Computed properties of In2TeSe (P-3m1)

The starting structure is that of InSe (P6_3/mmc), with 1/2 of the Se replaced by Te in one ordered arrangement.

r2SCAN+D3(BJ): meta-GGA DFT (VASP), gave the structure
G0W0@HSE06: many-body GW (VASP), at the r2SCAN+D3(BJ) geometry
rev-vdW-DF2: plane-wave DFT (Quantum ESPRESSO), relaxed for itself
SevenNet-0+D3(BJ): machine-learned potential, relaxed for itself

Computing times, on virtual CPUs of a shared AMD EPYC server
Method | k-points | One run
r2SCAN+D3(BJ) (VASP) | 7×7×2 | not given
r2SCAN+D3(BJ) (GPAW) | 7×7×2 | 1.8 min on 8 CPUs
rev-vdW-DF2 (Quantum ESPRESSO) | 7×7×2 | not given
rMS-RPBEl (VASP) | 7×7×2 | not given
HSE06+D3(BJ) (VASP) | 4×4×1 | not given
HSE12s (VASP) | 4×4×1 | not given
G0W0@HSE06 (VASP) | 5×5×1 | not given
evGW0@r2SCAN (VASP) | 5×5×1 | not given
SevenNet-0+D3(BJ) | n/a | under 1 s on 1 CPU
One run is the wall time to compute the 8-atom cell from scratch, at fixed geometry with those k-points, plus any analysis of its bands, orbitals and charges, which differs between methods.

The G0W0@HSE06 gap is rough, as its basis and k-mesh aren't fully converged. Spin-orbit coupling is left out of the properties listed below, though the crystal holds Te.

Property | Method and value
Band gap (eV) | r2SCAN+D3(BJ) gives 0.63, G0W0@HSE06 gives 1.20, rev-vdW-DF2 gives 0.04
Formation energy (eV/atom) | r2SCAN+D3(BJ) gives −0.538, rev-vdW-DF2 gives −0.376, SevenNet-0+D3(BJ) gives −0.368
Volume per atom (Å³) | r2SCAN+D3(BJ) gives 32.76, rev-vdW-DF2 gives 33.09, SevenNet-0+D3(BJ) gives 32.56
Bulk modulus (GPa) | SevenNet-0+D3(BJ) gives 29
Harmonic-mean electron mass (m_e) | r2SCAN+D3(BJ) gives 0.102
Harmonic-mean hole mass (m_e) | r2SCAN+D3(BJ) gives 0.18

In r2SCAN+D3(BJ) the gap is direct; the valence edge is mainly Se p and Te p. The self-consistent evGW0@r2SCAN in the program VASP gives a band gap of 1.11 eV.

At 0 K, SevenNet-0+D3(BJ) finds no imaginary vibration in a supercell of 32 atoms.

Trigonal, P-3m1 (No. 164), with a = 4.174 Å, c = 17.369 Å
Se 2d (2/3, 1/3, 0.0893)
In 2d (1/3, 2/3, 0.3173), 2d (1/3, 2/3, 0.1570)
Te 2d (2/3, 1/3, 0.4011)